Relaxed structures: HfTi3N

One point defect at a time was put into HfTi3N: N vacancy; Ti vacancy (13-fold site); Hf interstitial. The perfect cell has 30 atoms. Its lattice was held, and the atoms relaxed.

HfTi3N (Pmn21), relaxed in r2SCAN:
{"group": "Pmn2_1", "cell": {"a": 5.985, "b": 5.369, "c": 4.838}, "sites": [["Hf", "2a", 0, 0.8455, 0.4999], ["N", "2a", 0, 0.505, 0.751], ["Ti", "2a", 0, 0.1809, 0.9896], ["Ti", "4b", 0.2476, 0.359, 0.501]]}

HfTi3N (Pmn21), relaxed in PBEsol:
{"group": "Pmn2_1", "cell": {"a": 5.929, "b": 5.324, "c": 4.797}, "sites": [["Hf", "2a", 0, 0.8461, 0.4998], ["N", "2a", 0, 0.5046, 0.7511], ["Ti", "2a", 0, 0.1801, 0.9897], ["Ti", "4b", 0.2477, 0.3577, 0.501]]}

A neutral N vacancy in HfTi3N (Pmn21), 30-atom cell, relaxed in r2SCAN:
29
Lattice="0 -5.3687 -4.8379 -5.9854 0 -4.8379 5.9854 5.3687 -4.8379" pbc="T T T"
Ti -1.516 -1.926 -12.091
Ti -0.004 0.966 -12.066
Ti -4.496 -3.445 -9.687
Hf 0 -0.8 -9.701
Ti -1.489 1.892 -9.684
Ti 1.491 1.886 -9.682
Hf 0.002 4.535 -9.69
Ti -2.997 -0.974 -9.635
Ti 3.017 -0.979 -9.641
N -2.994 -2.709 -8.468
N 2.989 2.659 -8.472
Ti -4.455 -1.893 -7.25
Ti -1.499 -1.92 -7.269
Ti 1.506 -1.922 -7.264
Ti 1.511 3.449 -7.262
Ti 4.451 3.483 -7.251
Hf -3.016 -4.532 -7.244
Hf -2.987 0.832 -7.249
Hf 3.008 0.84 -7.238
Ti 0 0.974 -7.201
N -0.001 -2.659 -6.053
N 0.002 2.716 -6.048
Ti -1.49 -3.451 -4.846
Ti -3.011 -0.982 -4.81
Hf -0.001 -0.845 -4.822
Ti -1.475 1.925 -4.836
Ti 1.477 1.925 -4.837
N 2.998 2.659 -3.636
Ti 0.002 0.956 -2.344

A neutral N vacancy in HfTi3N (Pmn21), 30-atom cell, relaxed in PBEsol:
29
Lattice="0 -5.3237 -4.797 -5.9291 0 -4.797 5.9291 5.3237 -4.797" pbc="T T T"
Ti -1.503 -1.904 -11.989
Ti -0.004 0.961 -11.97
Ti -4.45 -3.424 -9.606
Ti -2.969 -0.959 -9.55
Ti 2.99 -0.962 -9.556
Hf 0 -0.79 -9.619
Ti -1.474 1.877 -9.606
Ti 1.478 1.871 -9.602
Hf 0.002 4.493 -9.602
N -2.967 -2.683 -8.395
N 2.964 2.64 -8.4
Hf -2.989 -4.5 -7.186
Ti -4.417 -1.875 -7.184
Ti -1.486 -1.899 -7.206
Ti 1.492 -1.9 -7.203
Hf -2.959 0.82 -7.191
Hf 2.981 0.829 -7.18
Ti 1.498 3.425 -7.2
Ti 4.412 3.457 -7.185
Ti 0.001 0.963 -7.147
N -0.001 -2.641 -6.001
N 0.001 2.689 -5.997
Ti -1.478 -3.43 -4.806
Ti -2.984 -0.968 -4.765
Hf -0.001 -0.836 -4.776
Ti -1.465 1.903 -4.794
Ti 1.465 1.902 -4.796
N 2.968 2.639 -3.606
Ti 0.002 0.94 -2.327

A neutral Ti vacancy (13-fold site) in HfTi3N (Pmn21), 30-atom cell, relaxed in r2SCAN:
29
Lattice="0 -5.3687 -4.8379 -5.9854 0 -4.8379 5.9854 5.3687 -4.8379" pbc="T T T"
Ti -1.574 -1.957 -12.097
N 0.026 2.778 -10.784
Ti -4.517 -3.409 -9.768
Hf -0.026 -0.793 -9.732
Ti -1.452 1.96 -9.669
Ti -3.01 -1.001 -9.616
Ti 2.997 -0.984 -9.619
Ti 1.488 1.952 -9.645
Hf 0.041 4.613 -9.527
N -3.081 -2.766 -8.456
N 3.118 2.601 -8.433
Hf -3.044 -4.599 -7.265
Ti -1.571 -1.961 -7.281
Ti 1.474 -1.925 -7.31
Ti 0.013 1.022 -7.276
Ti -4.54 -1.902 -7.25
Hf -2.996 0.813 -7.25
Hf 3.04 0.772 -7.245
Ti 1.621 3.392 -7.236
Ti 4.564 3.496 -7.23
N -0.021 -2.626 -6.099
N -0.002 2.749 -6.084
Ti -1.466 -3.433 -4.908
Hf -0.002 -0.808 -4.869
Ti 1.465 1.927 -4.87
Ti -2.97 -1.015 -4.765
Ti -1.479 1.939 -4.84
N 2.958 2.631 -3.648
Ti -0.029 0.936 -2.351

A neutral Ti vacancy (13-fold site) in HfTi3N (Pmn21), 30-atom cell, relaxed in PBEsol:
29
Lattice="0 -5.3237 -4.797 -5.9291 0 -4.797 5.9291 5.3237 -4.797" pbc="T T T"
Ti -1.554 -1.94 -11.994
N 0.023 2.755 -10.69
Ti -4.469 -3.386 -9.676
Hf -0.026 -0.788 -9.646
Ti -1.447 1.933 -9.596
Ti 1.476 1.927 -9.568
Ti -2.979 -0.984 -9.54
Ti 2.97 -0.966 -9.541
Hf 0.037 4.578 -9.435
N -3.036 -2.73 -8.388
N 3.071 2.595 -8.368
Hf -3.022 -4.559 -7.204
Ti -4.494 -1.894 -7.188
Ti -1.551 -1.936 -7.217
Ti 1.458 -1.9 -7.249
Hf -2.973 0.804 -7.193
Hf 3.025 0.767 -7.191
Ti 0.013 1.002 -7.213
Ti 1.599 3.367 -7.172
Ti 4.516 3.461 -7.168
N -0.018 -2.608 -6.042
N -0.002 2.716 -6.032
Ti -1.456 -3.409 -4.86
Hf 0 -0.8 -4.819
Ti -1.468 1.916 -4.8
Ti 1.455 1.903 -4.83
Ti -2.946 -0.997 -4.732
N 2.932 2.615 -3.619
Ti -0.03 0.923 -2.327

A neutral Hf interstitial in HfTi3N (Pmn21), 30-atom cell, relaxed in r2SCAN:
31
Lattice="0 -5.3687 -4.8379 -5.9854 0 -4.8379 5.9854 5.3687 -4.8379" pbc="T T T"
Ti -1.403 -1.813 -11.912
Ti -0.02 1.027 -11.927
N 0.06 2.8 -10.822
Hf 0.538 -0.909 -9.7
Ti -4.529 -3.459 -9.604
Ti -1.42 -3.332 -9.566
Ti -1.551 0.038 -9.593
Ti 1.545 1.98 -9.629
Hf 0.104 4.621 -9.577
Ti -3.343 -1.048 -9.512
Ti 3.162 -0.91 -9.536
Ti -1.414 2.233 -9.541
N -3.01 -2.745 -8.375
N 3.065 2.696 -8.439
Hf -2.996 -4.546 -7.18
Ti -4.463 -1.896 -7.172
Ti -1.521 -1.892 -7.217
Ti 1.521 -1.927 -7.163
Hf 0.051 0.912 -7.158
Hf 3.062 0.886 -7.223
Ti 1.621 3.432 -7.227
Ti 4.522 3.511 -7.204
Hf -2.949 0.913 -7.118
N -0.006 -2.669 -6.014
N 0.132 2.689 -5.958
Ti -1.453 -3.438 -4.792
Hf -0.072 -0.871 -4.752
Ti 1.644 1.875 -4.764
Ti -2.925 -0.95 -4.741
N 3.052 2.773 -3.463
Ti 0.019 0.987 -2.334

A neutral Hf interstitial in HfTi3N (Pmn21), 30-atom cell, relaxed in PBEsol:
31
Lattice="0 -5.3237 -4.797 -5.9291 0 -4.797 5.9291 5.3237 -4.797" pbc="T T T"
Ti -1.389 -1.785 -11.797
Ti -0.028 1.016 -11.826
N 0.062 2.772 -10.732
Hf 0.568 -0.884 -9.623
Ti 1.54 1.959 -9.559
Ti -4.488 -3.437 -9.531
Ti -1.393 -3.291 -9.473
Ti 3.159 -0.897 -9.452
Ti -1.547 0.027 -9.505
Hf 0.119 4.586 -9.498
Ti -3.333 -1.047 -9.445
Ti -1.385 2.216 -9.444
N 3.042 2.672 -8.369
N -2.988 -2.725 -8.307
Ti -1.519 -1.873 -7.154
Hf 3.028 0.873 -7.157
Ti 1.596 3.406 -7.179
Hf -2.978 -4.517 -7.12
Ti -4.426 -1.87 -7.119
Ti 1.494 -1.906 -7.11
Hf -2.921 0.908 -7.052
Hf 0.042 0.896 -7.095
Ti 4.475 3.486 -7.136
N -0.014 -2.65 -5.966
N 0.141 2.671 -5.905
Ti -1.443 -3.425 -4.755
Ti -2.897 -0.94 -4.703
Hf -0.088 -0.861 -4.714
Ti 1.639 1.851 -4.722
N 3.028 2.754 -3.426
Ti 0.012 0.97 -2.314
